Relaxed structures: Ca4SmB3O10

One point defect at a time was put into Ca4SmB3O10: B vacancy (site 1 of 2); O vacancy (site 1 of 6); O vacancy (site 6 of 6). The perfect cell has 36 atoms. Its lattice was held, and the atoms relaxed.

A neutral B vacancy (site 1 of 2) in Ca4SmB3O10 (Cm), 36-atom cell, spin-polarized, relaxed in PBEsol:
35
Lattice="-1.3936 0 6.9391 8.0407 0 0.007 4.0203 8.0028 0.0035" pbc="T T T"
Ca 8.082 1.792 0.041
Ca 4.062 6.211 0.038
O 1.46 0 0.425
O 4.291 0 0.975
Ca 4.765 2.898 1.168
Ca 8.786 5.105 1.172
B 5.651 0 1.288
O 6.306 1.2 1.448
O 10.326 6.802 1.452
O 8.857 2.819 1.92
O 4.837 5.184 1.917
Sm 2.466 0 2.418
O 3.021 2.372 2.709
B 1.912 3.215 2.669
B 5.932 4.788 2.672
O 7.042 5.631 2.712
O 5.879 3.553 3.281
O 1.859 4.45 3.278
Ca 7.39 1.821 3.463
Ca 3.37 6.182 3.459
O 0.705 0 3.744
O 3.306 0 4.427
Ca 4.187 2.362 4.681
Ca 8.208 5.641 4.685
O 5.881 0.722 4.995
O 9.901 7.28 4.999
O 8.2 2.558 5.439
O 4.18 5.444 5.436
Sm 1.649 0 5.794
B 1.261 3.14 6.007
B 5.282 4.863 6.011
O 2.409 2.347 6.112
O 6.429 5.655 6.115
O 5.235 3.579 6.534
O 1.214 4.424 6.53

A neutral O vacancy (site 6 of 6) in Ca4SmB3O10 (Cm), 36-atom cell, spin-polarized, relaxed in PBEsol:
35
Lattice="-1.3936 0 6.9391 8.0407 0 0.007 4.0203 8.0028 0.0035" pbc="T T T"
Ca 8.086 1.779 0.025
Ca 3.995 6.172 0.005
O 5.374 7.954 0.332
O 4.3 0.172 0.915
Ca 4.804 2.885 1.178
Ca 8.733 5.076 1.161
B 5.635 0.041 1.268
O 10.243 6.805 1.422
O 6.361 1.201 1.473
O 8.915 2.674 1.941
O 4.827 5.166 1.949
Sm 2.402 0.086 2.339
B 1.967 3.164 2.62
O 7.075 5.748 2.636
O 3.136 2.426 2.669
B 5.982 4.891 2.655
O 1.851 4.394 3.224
O 6.066 3.705 3.373
Ca 7.387 1.765 3.461
Ca 3.282 6.19 3.459
O 4.691 7.95 3.737
O 3.591 0.251 4.502
Ca 4.168 2.871 4.642
Ca 8.082 5.023 4.618
B 4.933 0.052 4.8
O 9.508 6.8 4.935
O 5.713 1.187 4.958
O 0.396 2.467 5.407
O 4.114 5.208 5.396
Sm 1.649 0.086 5.804
B 5.272 4.885 6.073
O 6.381 5.716 6.07
B 1.385 3.023 6.159
O 5.318 3.67 6.746
O 1.243 4.251 6.731
